Relaxed structures: Ti3In

In Ti3In, one Ti atom in 18 was replaced by Na, Cd or Sn. All runs used one cell of 24 atoms, in which the atoms and the lattice relaxed.

Ti3In (P63/mmc), relaxed in N12 (VASP):
{"group": "P6_3/mmc", "cell": {"a": 5.859, "c": 4.729}, "sites": [["In", "2d", "1/3", "2/3", 0.75], ["Ti", "6h", 0.1636, 0.3272, 0.25]]}

Na substituting for Ti in Ti3In (P63/mmc), 1 in 18, relaxed in r2SCAN (our DFT code):
24
Lattice="5.9262 0 4.7923 -2.967 5.1336 4.797 -2.967 -5.1336 4.797" pbc="T T T"
Ti 0.007 -1.682 3.636
Ti 1.408 0.781 3.581
Ti -1.508 0.859 3.598
Ti -1.525 -0.819 5.94
Ti 1.508 -0.819 5.936
Ti -2.968 -3.453 5.996
In -0.001 -3.425 5.994
Ti 4.446 -0.853 5.99
In -2.968 1.741 5.996
Ti -0.013 1.668 5.985
In 2.959 1.708 5.993
Ti -1.488 4.281 5.997
Ti 1.55 -4.353 8.406
In -2.973 -1.727 8.403
Na -0.005 -1.731 8.392
In 2.964 -1.727 8.381
Ti -4.427 0.859 8.394
Ti -1.472 0.9 8.388
Ti 1.463 0.9 8.396
In -0.005 3.412 8.392
Ti 2.951 3.451 8.351
Ti -1.517 -0.819 10.848
Ti 1.516 -0.819 10.844
Ti 0.004 1.668 10.799

Na substituting for Ti in Ti3In (P63/mmc), 1 in 18, relaxed in PBEsol (our DFT code):
24
Lattice="5.8606 0 4.7577 -2.9306 5.0865 4.758 -2.9306 -5.0865 4.758" pbc="T T T"
Ti 0.007 -1.666 3.601
Ti -1.482 0.846 3.566
Ti 1.386 0.759 3.554
Ti -2.931 -3.421 5.947
In 0.003 -3.389 5.944
Ti -1.503 -0.806 5.89
Ti 1.487 -0.801 5.889
Ti 4.403 -0.833 5.943
In -2.931 1.728 5.947
Ti -0.01 1.652 5.94
In 2.927 1.698 5.951
Ti -1.473 4.254 5.952
Ti 1.544 -4.328 8.341
In -2.935 -1.713 8.339
Na 0 -1.724 8.326
In 2.935 -1.713 8.314
Ti -4.379 0.846 8.328
Ti -1.448 0.885 8.32
Ti 1.447 0.885 8.333
In 0 3.377 8.326
Ti 2.923 3.42 8.294
Ti 0.01 1.652 10.712
Ti -1.487 -0.801 10.764
Ti 1.503 -0.806 10.763

Na substituting for Ti in Ti3In (P63/mmc), 1 in 18, relaxed in N12 (VASP):
24
Lattice="5.8774 0 4.7524 -2.9427 5.1053 4.7572 -2.9427 -5.1053 4.7572" pbc="T T T"
Ti 1.387 0.766 3.548
Ti 0.003 -1.661 3.588
Ti -1.478 0.843 3.568
Ti -2.943 -3.449 5.946
In 0.001 -3.405 5.926
Ti -1.494 -0.805 5.894
Ti 1.472 -0.8 5.891
Ti 4.425 -0.831 5.947
In -2.943 1.731 5.946
Ti -0.011 1.656 5.933
Ti -1.492 4.274 5.94
In 2.932 1.7 5.961
Ti 1.546 -4.339 8.339
In -2.949 -1.717 8.332
Na -0.005 -1.741 8.322
In 2.94 -1.717 8.313
Ti -4.408 0.843 8.324
Ti -1.454 0.88 8.312
Ti 1.445 0.88 8.332
In -0.005 3.395 8.322
Ti 2.93 3.444 8.299
Ti 0.002 1.656 10.712
Ti -1.482 -0.8 10.754
Ti 1.485 -0.805 10.751

Na substituting for Ti in Ti3In (P63/mmc), 1 in 18, relaxed in r2SCAN+SOC (our DFT code):
24
Lattice="5.9252 0 4.7922 -2.9658 5.1321 4.7961 -2.9658 -5.1321 4.7961" pbc="T T T"
Ti 0.007 -1.682 3.636
Ti 1.409 0.781 3.58
Ti -1.509 0.858 3.596
Ti -1.525 -0.819 5.94
Ti 1.51 -0.818 5.936
Ti -2.966 -3.453 5.995
In 0 -3.424 5.994
Ti 4.445 -0.853 5.989
In -2.966 1.74 5.995
Ti -0.012 1.668 5.984
In 2.958 1.708 5.992
Ti -1.486 4.279 5.997
Ti 2.951 3.45 8.35
Ti 1.55 -4.351 8.406
In -2.972 -1.727 8.401
Na -0.004 -1.73 8.391
In 2.964 -1.727 8.381
Ti -4.424 0.858 8.393
Ti -1.472 0.9 8.386
Ti 1.464 0.9 8.395
In -0.004 3.411 8.391
Ti -1.517 -0.818 10.846
Ti 1.517 -0.819 10.841
Ti 0.005 1.668 10.798

Na substituting for Ti in Ti3In (P63/mmc), 1 in 18, relaxed in HSE06 (our DFT code):
24
Lattice="5.8945 0 4.7734 -2.955 5.1351 4.783 -2.955 -5.1351 4.783" pbc="T T T"
Ti 0.015 -1.722 3.639
Ti 1.368 0.793 3.562
Ti -1.51 0.869 3.592
Ti -1.509 -0.821 5.911
Ti 1.497 -0.822 5.909
Ti -2.956 -3.437 5.978
In -0.004 -3.442 5.987
Ti 4.424 -0.873 5.971
In -2.956 1.729 5.978
Ti -0.02 1.703 5.964
In 2.941 1.694 5.959
Ti -1.487 4.262 5.975
Ti 2.922 3.413 8.307
Ti 1.568 -4.343 8.384
In -2.964 -1.724 8.371
Na -0.009 -1.732 8.365
In 2.946 -1.724 8.358
Ti -4.403 0.869 8.364
Ti -1.463 0.911 8.366
Ti 1.445 0.911 8.364
In -0.009 3.428 8.365
Ti -1.516 -0.822 10.82
Ti 1.491 -0.821 10.818
Ti 0.002 1.703 10.766

Cd substituting for Ti in Ti3In (P63/mmc), 1 in 18, relaxed in r2SCAN (our DFT code):
24
Lattice="5.9614 0 4.7762 -2.984 5.0918 4.7802 -2.984 -5.0918 4.7802" pbc="T T T"
Ti 0.018 -1.638 3.616
Ti 1.438 0.837 3.572
Ti -1.531 0.855 3.583
Ti -1.519 -0.849 5.947
Ti 1.504 -0.83 5.943
Ti -2.985 -3.489 5.975
In 0.015 -3.402 5.961
Ti 4.454 -0.846 5.972
Ti -0.042 1.648 5.969
In -2.985 1.711 5.975
In 2.961 1.69 5.985
Ti -1.478 4.245 5.974
Ti 2.958 3.454 8.33
Ti 1.538 -4.255 8.374
In -3.015 -1.714 8.363
Cd -0.004 -1.688 8.363
In 3.008 -1.714 8.363
Ti -4.438 0.855 8.367
Ti -1.452 0.875 8.358
Ti 1.445 0.875 8.368
In -0.004 3.411 8.363
Ti -1.512 -0.83 10.783
Ti 1.512 -0.849 10.779
Ti 0.034 1.648 10.757

Cd substituting for Ti in Ti3In (P63/mmc), 1 in 18, relaxed in PBEsol (our DFT code):
24
Lattice="5.8951 0 4.7361 -2.9498 5.0488 4.7388 -2.9498 -5.0488 4.7388" pbc="T T T"
Ti 1.416 0.815 3.538
Ti 0.015 -1.618 3.58
Ti -1.508 0.844 3.55
Ti -2.95 -3.463 5.923
In 0.017 -3.366 5.907
Ti -1.498 -0.834 5.895
Ti 1.48 -0.812 5.892
Ti 4.411 -0.831 5.921
Ti -0.04 1.63 5.916
In -2.95 1.7 5.923
In 2.927 1.683 5.937
Ti -1.466 4.218 5.923
Ti 1.529 -4.234 8.305
In -2.976 -1.7 8.293
Cd -0.003 -1.685 8.291
In 2.971 -1.7 8.29
Ti -4.392 0.844 8.296
Ti -1.429 0.861 8.285
Ti 1.424 0.861 8.298
In -0.003 3.374 8.291
Ti 2.93 3.431 8.264
Ti -1.485 -0.812 10.691
Ti 1.493 -0.834 10.688
Ti 0.035 1.63 10.667

Cd substituting for Ti in Ti3In (P63/mmc), 1 in 18, relaxed in N12 (VASP):
24
Lattice="5.9109 0 4.7348 -2.9579 5.0729 4.7378 -2.9579 -5.0729 4.7378" pbc="T T T"
Ti 1.412 0.811 3.54
Ti 0.011 -1.622 3.568
Ti -1.496 0.845 3.55
Ti -2.958 -3.48 5.922
In 0.013 -3.388 5.903
Ti -1.488 -0.832 5.894
Ti 1.469 -0.812 5.894
Ti 4.438 -0.834 5.924
Ti -0.038 1.637 5.908
In -2.958 1.703 5.922
In 2.939 1.685 5.938
Ti -1.486 4.239 5.917
Ti 1.54 -4.262 8.301
In -2.981 -1.703 8.289
Cd -0.003 -1.682 8.289
In 2.975 -1.703 8.29
Ti -4.421 0.845 8.294
Ti -1.435 0.858 8.281
Ti 1.429 0.858 8.298
In -0.003 3.393 8.289
Ti 2.941 3.451 8.273
Ti -1.475 -0.812 10.685
Ti 1.482 -0.832 10.685
Ti 0.032 1.637 10.671

Cd substituting for Ti in Ti3In (P63/mmc), 1 in 18, relaxed in r2SCAN+SOC (our DFT code):
24
Lattice="5.9577 0 4.7745 -2.9825 5.093 4.779 -2.9825 -5.093 4.779" pbc="T T T"
Ti 0.018 -1.64 3.614
Ti 1.439 0.836 3.57
Ti -1.53 0.855 3.582
Ti -1.519 -0.849 5.946
Ti 1.503 -0.828 5.941
Ti -2.983 -3.488 5.973
In 0.016 -3.401 5.958
Ti 4.45 -0.846 5.97
Ti -0.043 1.649 5.967
In -2.983 1.712 5.973
In 2.958 1.692 5.985
Ti -1.476 4.247 5.972
Ti 2.956 3.453 8.328
Ti 1.535 -4.257 8.373
In -3.014 -1.715 8.361
Cd -0.004 -1.689 8.361
In 3.005 -1.715 8.36
Ti -4.436 0.855 8.365
Ti -1.452 0.873 8.355
Ti 1.444 0.873 8.366
In -0.004 3.408 8.361
Ti -1.511 -0.828 10.78
Ti 1.511 -0.849 10.776
Ti 0.034 1.649 10.755

Cd substituting for Ti in Ti3In (P63/mmc), 1 in 18, relaxed in HSE06 (our DFT code):
24
Lattice="5.9228 0 4.7624 -2.9689 5.0967 4.7717 -2.9689 -5.0967 4.7717" pbc="T T T"
Ti 0.018 -1.676 3.615
Ti 1.429 0.837 3.559
Ti -1.526 0.857 3.581
Ti -1.513 -0.842 5.923
Ti 1.496 -0.819 5.912
Ti -2.97 -3.482 5.964
In 0.012 -3.403 5.951
Ti 4.412 -0.854 5.958
In -2.97 1.712 5.964
Ti -0.049 1.675 5.956
In 2.939 1.693 5.968
Ti -1.461 4.243 5.961
In -2.998 -1.718 8.345
Cd -0.009 -1.696 8.345
In 2.981 -1.718 8.345
Ti -4.414 0.857 8.347
Ti -1.454 0.877 8.342
Ti 1.437 0.877 8.348
In -0.009 3.404 8.345
Ti 2.934 3.42 8.303
Ti 1.522 -4.259 8.359
Ti 0.031 1.675 10.734
Ti -1.513 -0.819 10.778
Ti 1.496 -0.842 10.767

Sn substituting for Ti in Ti3In (P63/mmc), 1 in 18, relaxed in r2SCAN (our DFT code):
24
Lattice="6.014 0 4.7926 -3.0065 5.051 4.792 -3.0065 -5.051 4.792" pbc="T T T"
Ti 0.038 -1.589 3.615
Ti -1.516 0.842 3.61
Ti 1.498 0.903 3.589
In 0.018 -3.401 5.91
Ti -3.006 -3.502 5.99
Ti -1.544 -0.892 5.974
Ti 4.493 -0.852 5.982
Ti 1.517 -0.843 5.972
Ti -0.037 1.622 6.004
In -3.006 1.686 5.99
Ti -1.486 4.199 5.999
In 2.99 1.65 6.071
Ti 1.51 -4.148 8.391
In -3.087 -1.7 8.393
In 3.088 -1.7 8.379
Sn 0.001 -1.614 8.386
Ti -4.497 0.842 8.37
Ti -1.471 0.872 8.365
Ti 1.472 0.872 8.408
In 0.001 3.404 8.386
Ti 2.969 3.462 8.366
Ti 1.545 -0.892 10.799
Ti -1.516 -0.843 10.801
Ti 0.038 1.622 10.768

Sn substituting for Ti in Ti3In (P63/mmc), 1 in 18, relaxed in PBEsol (our DFT code):
24
Lattice="5.9489 0 4.7517 -2.9728 5.0097 4.7496 -2.9728 -5.0097 4.7496" pbc="T T T"
Ti 0.037 -1.571 3.581
Ti -1.49 0.831 3.576
Ti 1.474 0.882 3.557
Ti -2.972 -3.47 5.937
In 0.019 -3.373 5.857
Ti -1.522 -0.876 5.919
Ti 1.493 -0.828 5.918
Ti 4.456 -0.839 5.929
Ti -0.034 1.605 5.949
In -2.972 1.673 5.937
Ti -1.48 4.171 5.947
In 2.958 1.637 6.02
Ti 1.503 -4.127 8.32
In -3.047 -1.684 8.322
In 3.051 -1.684 8.304
Sn 0.002 -1.615 8.313
Ti -4.455 0.831 8.299
Ti -1.444 0.862 8.289
Ti 1.448 0.862 8.337
In 0.002 3.374 8.313
Ti 2.94 3.439 8.296
Ti 1.526 -0.876 10.707
Ti -1.489 -0.828 10.708
Ti 0.038 1.605 10.677

Sn substituting for Ti in Ti3In (P63/mmc), 1 in 18, relaxed in N12 (VASP):
24
Lattice="5.9555 0 4.7499 -2.9773 5.0356 4.7494 -2.9773 -5.0356 4.7494" pbc="T T T"
Ti 0.032 -1.578 3.566
Ti -1.478 0.838 3.577
Ti 1.462 0.878 3.553
Ti -2.977 -3.488 5.937
In 0.018 -3.393 5.855
Ti -1.501 -0.871 5.92
Ti 1.464 -0.818 5.919
Ti 4.472 -0.84 5.935
Ti -0.034 1.614 5.94
In -2.977 1.676 5.937
Ti -1.493 4.196 5.939
In 2.96 1.642 6.019
Ti 1.516 -4.158 8.321
In -3.043 -1.685 8.317
In 3.044 -1.685 8.307
Sn 0 -1.634 8.312
Ti -4.476 0.838 8.297
Ti -1.441 0.85 8.286
Ti 1.442 0.85 8.338
In 0 3.388 8.312
Ti 2.946 3.458 8.308
Ti 1.502 -0.871 10.704
Ti -1.463 -0.818 10.705
Ti 0.035 1.614 10.684

Sn substituting for Ti in Ti3In (P63/mmc), 1 in 18, relaxed in r2SCAN+SOC (our DFT code):
24
Lattice="6.0107 0 4.7926 -3.0045 5.0517 4.7916 -3.0045 -5.0517 4.7916" pbc="T T T"
Ti 0.038 -1.593 3.616
Ti -1.514 0.843 3.609
Ti 1.496 0.903 3.589
In 0.019 -3.403 5.91
Ti -3.004 -3.496 5.99
Ti -1.543 -0.892 5.973
Ti 4.493 -0.85 5.982
Ti 1.516 -0.844 5.971
Ti -0.036 1.624 6.005
In -3.004 1.687 5.99
Ti -1.486 4.201 5.998
In 2.988 1.649 6.07
Ti 1.511 -4.149 8.391
In -3.084 -1.699 8.394
In 3.086 -1.699 8.378
Sn 0.001 -1.615 8.386
Ti -4.495 0.843 8.37
Ti -1.47 0.871 8.364
Ti 1.472 0.871 8.407
In 0.001 3.404 8.386
Ti 2.968 3.459 8.365
Ti 1.545 -0.892 10.799
Ti -1.514 -0.844 10.801
Ti 0.038 1.624 10.767

Sn substituting for Ti in Ti3In (P63/mmc), 1 in 18, relaxed in HSE06 (our DFT code):
24
Lattice="5.9831 0 4.7747 -3.0003 5.0414 4.7858 -3.0003 -5.0414 4.7858" pbc="T T T"
Ti 0.034 -1.619 3.613
Ti -1.522 0.844 3.609
Ti 1.479 0.901 3.575
In 0.007 -3.393 5.911
Ti -3.002 -3.475 5.981
Ti -1.551 -0.891 5.961
Ti 4.463 -0.854 5.966
Ti 1.509 -0.843 5.952
Ti -0.045 1.637 6.004
In 2.972 1.649 6.04
In -3.002 1.684 5.981
Ti -1.483 4.188 5.985
Ti 2.946 3.423 8.338
Ti 1.5 -4.14 8.376
In -3.084 -1.698 8.382
In 3.064 -1.698 8.356
Sn -0.01 -1.6 8.369
Ti -4.481 0.844 8.354
Ti -1.497 0.869 8.361
Ti 1.476 0.869 8.376
In -0.01 3.4 8.369
Ti 0.025 1.637 10.733
Ti 1.53 -0.891 10.776
Ti -1.529 -0.843 10.785
